Trigonal Mg2AuN from first principles

This crystal was built from Ca2AuN (R3m) by replacing Ca by Mg.

Structure relaxed by r2SCAN in the program VASP. Relaxed separately: PBEsol (Quantum ESPRESSO) and the machine-learned potential PET-MAD-S 1.6.

Computing times, on virtual CPUs of a shared Intel Xeon server
Method | k-points | One run
r2SCAN (VASP) | 13×13×13 | not given
r2SCAN (GPAW) | 13×13×13 | 15 min on 8 CPUs
PBEsol (Quantum ESPRESSO) | 13×13×13 | not given
LAK (VASP) | 13×13×13 | not given
mBEEF (VASP) | 13×13×13 | not given
HSE06 (VASP) | 12×12×12 | not given
PET-MAD-S 1.6 | n/a | under 1 s on 1 CPU
One run is the wall time to compute the 4-atom cell from scratch, at fixed geometry with those k-points, plus any analysis of its bands, orbitals and charges, which differs between methods. HSE06 (VASP) takes its exact exchange from every second k-point along each axis.

The density of states is a broadened average over interpolated bands, and can be 20% or more from the value at the Fermi level itself.

Property | r2SCAN | PBEsol | PET-MAD-S 1.6
Formation energy (eV/atom) | −0.708 | −0.612 | −0.706
Volume per atom (Å³) | 14.26 | 14.18 | 14.28
Bulk modulus (GPa) | n/a | n/a | 89
Density of states at E_F (states/eV per atom) | 0.13 | 0.13 | n/a
Highest phonon at Γ (cm⁻¹) | n/a | 515 | 515

It has no band gap in r2SCAN, and the states at the Fermi level are mainly Au s and Au d. It has none in HSE06 either.

At 0 K, PBEsol finds no imaginary vibration at the zone centre.

The crystal is trigonal (R3m). Its primitive cell in extended XYZ format, in Å:
4
Lattice="3.1657 0 0 -1.5828 -2.7415 0 0 1.8277 -6.574" pbc="T T T"
N 1.583 0.914 -5.41
Mg 1.583 -0.914 -6.467
Mg 0 0 -4.395
Au 0 -1.828 -2.152